Relaxed structures: La3NbO7

One point defect at a time was put into La3NbO7: O vacancy (next to 2 Nb); Nb vacancy. The perfect cell has 44 atoms. Its lattice was held, and the atoms relaxed.

La3NbO7 (Cmcm), relaxed in PBE (VASP):
{"group": "Cmcm", "cell": {"a": 11.192, "b": 7.626, "c": 7.824}, "sites": [["La", "4a", 0, 0, 0], ["La", "8g", 0.2268, 0.2958, 0.25], ["Nb", "4b", 0, 0.5, 0], ["O", "4c", 0, 0.4394, 0.25], ["O", "8g", 0.1304, 0.023, 0.25], ["O", "16h", 0.1246, 0.314, 0.5315]]}

A neutral O vacancy (next to 2 Nb) in La3NbO7 (Cmcm), 44-atom cell, relaxed in PBE (VASP):
{"group": "Imm2", "cell": {"a": 11.192, "b": 15.649, "c": 7.626}, "sites": [["La", "4c", 0.2262, 0, 0.7054], ["La", "4c", 0.2287, 0.5, 0.702], ["La", "4d", 0, 0.1242, 0.0221], ["La", "4d", 0, 0.375, 0.9677], ["La", "8e", 0.226, 0.2497, 0.2964], ["Nb", "4d", 0, 0.1258, 0.5013], ["Nb", "4d", 0, 0.3769, 0.4977], ["O", "2a", 0, 0, 0.5548], ["O", "4c", 0.128, 0, 0.9758], ["O", "4c", 0.1329, 0.5, 0.9775], ["O", "4d", 0, 0.2511, 0.4371], ["O", "8e", 0.1214, 0.3614, 0.6972], ["O", "8e", 0.1217, 0.1113, 0.3027], ["O", "8e", 0.1287, 0.1422, 0.672], ["O", "8e", 0.1299, 0.3964, 0.3369], ["O", "8e", 0.1317, 0.2507, 0.0228]]}

A neutral Nb vacancy in La3NbO7 (Cmcm), 44-atom cell, spin-polarized, relaxed in PBE (VASP):
{"group": "C2/m", "cell": {"a": 17.408, "b": 11.192, "c": 7.626, "beta": 115.98}, "sites": [["La", "2a", 0, 0, 0], ["La", "2d", 0, 0.5, 0.5], ["La", "4i", 0.2493, 0, 0.2741], ["La", "8j", 0.1231, 0.2832, 0.9334], ["La", "8j", 0.1293, 0.2206, 0.4466], ["Nb", "2c", 0, 0, 0.5], ["Nb", "4i", 0.2452, 0.5, 0.2414], ["O", "4i", 0.1218, 0, 0.5464], ["O", "4i", 0.1323, 0.5, 0.0529], ["O", "8j", 0.0179, 0.3596, 0.2544], ["O", "8j", 0.0196, 0.1259, 0.7033], ["O", "8j", 0.1231, 0.133, 0.1519], ["O", "8j", 0.1315, 0.3707, 0.665], ["O", "8j", 0.2256, 0.136, 0.8766], ["O", "8j", 0.2322, 0.3796, 0.4376]]}
